Crystal record: CdZn3SeS2Te (Imm2)

This crystal was modelled from CdZn3Se3Te (R3m; itself made from CdZn3Se4 by substitution) by rearranging the Se and Te atoms into a pattern of space group Imm2, then replacing 66.7% of the Se by S in an ordered pattern.

Structure relaxed by HSE06 in the program VASP. Relaxed separately: r2SCAN (VASP), the machine-learned potential PET-OMat-S and PBEsol (VASP).

Computing times, on virtual CPUs of a shared Intel Xeon server
Method | k-points | One run
HSE06 (VASP) | 2×2×2 | 5.7 min on 12 CPUs
PBEsol (VASP) | 4×4×4 | 4 min on 2 CPUs
r2SCAN (VASP) | 4×4×4 | 2.7 min on 16 CPUs
PET-OMat-S | n/a | under 1 s on 1 CPU
One run is the wall time to compute the 16-atom cell from scratch, at fixed geometry with those k-points, plus any analysis of its bands, orbitals and charges, which differs between methods. Semilocal runs correct the energies, forces and stresses of HSE06 (VASP) for a coarse k-mesh, and a single run's time leaves them out.

Spin-orbit coupling is left out of the properties listed below, though the crystal holds Te. The formation energy's elemental references include the S8 molecule. The HSE06 k-mesh is coarse, which can put its gap about 0.05 eV off.

Orthorhombic, Imm2 (No. 44), with a = 8.162 Å, b = 8.223 Å, c = 11.552 Å
Zn 2a (0, 0, 0.5129), 2a (0, 0, 0.0014), 8e (0.251, 0.259, 0.2357)
S 4d (0, 0.240, 0.6252), 4d (0, 0.236, 0.1267)
Se 4c (0.239, 0, 0.8643)
Te 4c (0.242, 0, 0.3654)
Cd 2b (0, 1/2, 0.0148), 2b (0, 1/2, 0.4998)

Band gap (eV): HSE06 gives 1.47, r2SCAN gives 1.00, PBEsol gives 0.48
Formation energy (eV/atom): HSE06 gives −0.754, r2SCAN gives −0.757, PET-OMat-S gives −0.626, PBEsol gives −0.588
Volume per atom (Å³): HSE06 gives 24.23, r2SCAN gives 23.89, PET-OMat-S gives 24.75, PBEsol gives 23.43
Bulk modulus (GPa): PET-OMat-S gives 53
Harmonic-mean electron mass (m_e): r2SCAN gives 0.148, PBEsol gives 0.106
Harmonic-mean hole mass (m_e): r2SCAN gives 0.32, PBEsol gives 0.25

In HSE06 the gap is direct in this ordered cell; the valence edge is mainly Te p; the conduction edge is mainly Zn s and S s. The force field Stillinger-Weber disagrees on the bulk modulus, giving 76 GPa.

At 0 K, PET-OMat-S finds no imaginary vibration at the zone centre.